Relaxed structures: HfN

In HfN, every Hf atom was replaced by Zr or Ta. Each began in the structure of HfN, and the atoms and the lattice relaxed within its symmetry.

TaN (P63/mmc), relaxed in LDA (VASP):
{"group": "P6_3/mmc", "cell": {"a": 2.932, "c": 5.539}, "sites": [["N", "2a", 0, 0, 0], ["Ta", "2c", "1/3", "2/3", 0.25]]}

TaN (P63/mmc), held on the lattice of HfN, relaxed in PBE (our DFT code):
{"group": "P6_3/mmc", "cell": {"a": 3.159, "c": 5.452}, "sites": [["N", "2a", 0, 0, 0], ["Ta", "2c", "1/3", "2/3", 0.25]]}

TaN (P63/mmc), held on the lattice of HfN, relaxed in LDA (VASP):
{"group": "P6_3/mmc", "cell": {"a": 3.1, "c": 5.347}, "sites": [["N", "2a", 0, 0, 0], ["Ta", "2c", "1/3", "2/3", 0.25]]}

TaN (P63/mmc), held on the lattice of HfN, relaxed in r2SCAN (our DFT code):
{"group": "P6_3/mmc", "cell": {"a": 3.144, "c": 5.427}, "sites": [["N", "2a", 0, 0, 0], ["Ta", "2c", "1/3", "2/3", 0.25]]}
